Relaxed structures: Ge3N4

One point defect at a time was put into Ge3N4: N vacancy (site 2 of 2); Ge vacancy. The perfect cell has 28 atoms. Its lattice was held, and the atoms relaxed.

A neutral N vacancy (site 2 of 2) in Ge3N4 (P63/m), 28-atom cell, spin-polarized, relaxed in PBE (Quantum ESPRESSO):
{"group": "P-6", "cell": {"a": 8.128, "c": 6.226}, "sites": [["Ge", "3j", 0.2475, 0.1523, 0], ["Ge", "3k", 0.2621, 0.1606, 0.5], ["Ge", "6l", 0.0726, 0.5076, 0.2494], ["N", "1b", 0, 0, 0.5], ["N", "2h", "1/3", "2/3", 0.2499], ["N", "3j", 0.373, 0.0096, 0], ["N", "3k", 0.3718, 0.007, 0.5], ["N", "6l", 0.3294, 0.3015, 0.2493]]}

A neutral Ge vacancy in Ge3N4 (P63/m), 28-atom cell, spin-polarized, relaxed in PBE (Quantum ESPRESSO):
27
Lattice="0 0 6.2263 8.1275 0 0 -4.0638 7.0386 0" pbc="T T T"
Ge 2.425 1.636 1.014
N -1.013 2.091 1.014
N 4.119 2.425 1.014
Ge 4.314 4.28 1.014
N 2.64 5.106 1.014
N -1.575 6.826 1.014
Ge -0.237 2.807 2.546
N 5.196 0.158 2.643
N 1.515 2.133 2.565
N 0.011 4.647 2.567
N 5.216 4.722 2.575
Ge 1.702 5.433 2.584
Ge -1.404 5.832 2.558
Ge 5.518 1.218 4.127
Ge 2.383 1.661 4.127
N -1.049 2.226 4.127
N 4.079 2.398 4.127
Ge 4.336 4.227 4.127
N 2.633 4.94 4.127
N -1.433 6.843 4.127
N 5.196 0.158 5.611
N 1.515 2.133 5.689
Ge -0.237 2.807 5.707
N 0.011 4.647 5.687
N 5.216 4.722 5.679
Ge 1.702 5.433 5.67
Ge -1.404 5.832 5.696
